Computed properties of NbWCO (P3m1)

This crystal was built from TaWCN (P3m1; itself made from WN by substitution) by replacing N by O, then replacing Ta by Nb.

PBE: plane-wave DFT (VASP), gave the structure
PET-OMAD-S: machine-learned potential, relaxed for itself
PBEsol: plane-wave DFT (Quantum ESPRESSO), relaxed for itself

Computing times, on virtual CPUs of a shared server
Method | k-points | One run
PBE (VASP) | 14×14×6 | not given
PBEsol (Quantum ESPRESSO) | 14×14×6 | 2.1 min on 4 CPUs
r2SCAN (GPAW) | 14×14×6 | not given
PET-OMAD-S | n/a | under 1 s on 1 CPU
One run is the wall time to compute the 4-atom cell from scratch, at fixed geometry with those k-points, plus any analysis of its bands, orbitals and charges, which differs between methods.

The density of states is a broadened average over interpolated bands, and can be 20% or more from the value at the Fermi level itself. The formation energy's elemental references include diamond-cubic C. The Fermi velocity is from interpolated bands, which at times puts it 10 to 20% too low.

The crystal is trigonal (P3m1). Its primitive cell in fractional coordinates:
a, b, c = 3.045, 3.045, 6.409 Å; α, β, γ = 90°, 90°, 120°
C 0.3333 0.6667 0.0204
O 0.6667 0.3333 0.5352
Nb 0.3333 0.6667 0.3353
W 0.6667 0.3333 0.8591

Property | Method and value
Formation energy (eV/atom) | PBE gives −0.540, PBEsol gives −0.557
Volume per atom (Å³) | PBE gives 12.87, PET-OMAD-S gives 12.54, PBEsol gives 12.48
Density of states at E_F (states/eV per atom) | PBE gives 0.86, PBEsol gives 0.82
Highest phonon at Γ (cm⁻¹) | PET-OMAD-S gives 755
Mean Fermi velocity (10⁵ m/s) | PBE gives 2.0, PBEsol gives 2.1

It has no band gap in PBE, and the states at the Fermi level are mainly W d and Nb d.

At 0 K, local-orbital PBE in the program SIESTA finds it unstable against strain.